Computed properties of V3Rh2 (C2/c)

V3Rh2 was modelled from Mn3Co2 (C2/c) by replacing Mn by V, then replacing Co by Rh.

How was it computed?
The geometry is from r2SCAN (our DFT code, 500 eV cutoff) under symmetry constraints. Values from the hybrid HSE06 (our DFT code), PBEsol (our DFT code) and the machine-learned potential MACE-MPA-0 follow a separate relaxation.

Computing times, on virtual CPUs of a shared AMD EPYC server
Method | k-points | One run
r2SCAN (our DFT code) | 8×8×5 | 1.8 min on 1 CPU
r2SCAN (GPAW) | 8×8×5 | not given
PBEsol (our DFT code) | 8×8×5 | 70 s on 1 CPU
r2SCAN+rVV10 (our DFT code) | 8×8×5 | 68 s on 1 CPU
HSE06 (our DFT code) | 8×8×5 | 2.4 min on 8 CPUs
MACE-MPA-0 | n/a | under 1 s on 1 CPU
One run is the wall time to compute the 10-atom cell from scratch, at fixed geometry with those k-points, plus any analysis of its bands, orbitals and charges, which differs between methods.

HSE06 tends to make a metal's bands too wide and its moments too large, so a GGA is often nearer to measurement. The density of states is a broadened average over interpolated bands, and can be 20% or more from the value at the Fermi level itself.

What does the calculation predict?
Property | Method and value
Formation energy (eV/atom) | r2SCAN gives −0.249, HSE06 gives −0.321, PBEsol gives −0.233, MACE-MPA-0 gives −0.240
Volume per atom (Å³) | r2SCAN gives 13.48, HSE06 gives 13.32, PBEsol gives 13.23, MACE-MPA-0 gives 13.76
Density of states within 0.4 eV of E_F (states/eV per atom) | r2SCAN gives 1.08, HSE06 gives 0.65, PBEsol gives 1.21

It has no band gap in r2SCAN, and the states at the Fermi level are mainly V d and Rh d. It has none in HSE06 either.

What is known of its stability?
At 0 K, MACE-MPA-0 finds it unstable against strain.

Where are the atoms?
The crystal is monoclinic (C2/c). Its primitive cell in extended XYZ format, in Å:
10
Lattice="4.6665 -2.4387 0.2167 4.6665 2.4387 0.2167 -2.2863 0 5.8179" pbc="T T T"
V 2.952 -1.688 4.58
V 4.095 1.688 1.671
V 1.475 0.727 0.853
V 5.572 -0.727 5.398
V 6.715 0.727 2.489
V 0.332 -0.727 3.762
Rh 4.594 -0.782 2.96
Rh 2.452 0.782 3.291
Rh 3.595 -0.782 0.382
Rh 3.451 0.782 5.869